KGeH3 (P21/m)

The starting structure is a calculated one, made by putting other elements into a structure from the Materials Project or the Crystallography Open Database and relaxing it with the learned potential PET-OMat.

Method
The geometry is from HSE06 (our DFT code, 420 eV cutoff) under symmetry constraints. Values from r2SCAN (our DFT code) and the machine-learned potential PET-OMAD-S follow a separate relaxation.

Computing times, on virtual CPUs of a shared AMD EPYC server
Method | k-points | One run
HSE06 (our DFT code) | 6×5×4 | 48 s on 2 CPUs
HSE06 (VASP) | 4×3×3 | not given
r2SCAN (our DFT code) | 6×5×4 | 31 s on 1 CPU
r2SCAN+D3(BJ) (GPAW) | 6×5×4 | not given
MVS (VASP) | 6×5×4 | not given
N12-SX (VASP) | 4×3×3 | not given
PET-OMAD-S | n/a | under 1 s on 1 CPU
One run is the wall time to compute the 10-atom cell from scratch, at fixed geometry with those k-points, plus any analysis of its bands, orbitals and charges, which differs between methods. Semilocal runs correct the energies, forces and stresses of HSE06 (VASP) and N12-SX (VASP) for a coarse k-mesh, and a single run's time leaves them out.

Structure
data_KGeH3
_symmetry_space_group_name_H-M 'P21/m'
_symmetry_Int_Tables_number 11
_cell_length_a 4.826
_cell_length_b 5.452
_cell_length_c 6.997
_cell_angle_alpha 90
_cell_angle_beta 109.74
_cell_angle_gamma 90
loop_
_atom_site_label
_atom_site_fract_x
_atom_site_fract_y
_atom_site_fract_z
H1 0.2796 0.75 0.1639
H2 0.3 0.0371 0.6528
K1 0.1441 0.25 0.2545
Ge1 0.3828 0.25 0.8225

Ge has 3 H at 1.60 to 1.61 Å.

Stability
At 0 K, PBEsol in our DFT code finds no imaginary vibration at the zone centre.

Properties
Property | HSE06 | r2SCAN | PET-OMAD-S
Band gap (eV) | 3.18 | 2.65 | n/a
Formation energy (eV/atom) | −0.138 | −0.181 | −0.153
Volume per atom (Å³) | 17.33 | 16.79 | 16.18
Bulk modulus (GPa) | n/a | n/a | 12
Harmonic-mean electron mass (m_e) | n/a | 0.609 | n/a
Harmonic-mean hole mass (m_e) | n/a | 1.20 | n/a

In HSE06 the valence edge is mainly Ge p and Ge s. Local-orbital PBEsol in the program CP2K disagrees on the harmonic-mean electron mass, giving 0.899 m_e. PBEsol in our DFT code disagrees on the harmonic-mean electron mass, giving 0.805 m_e.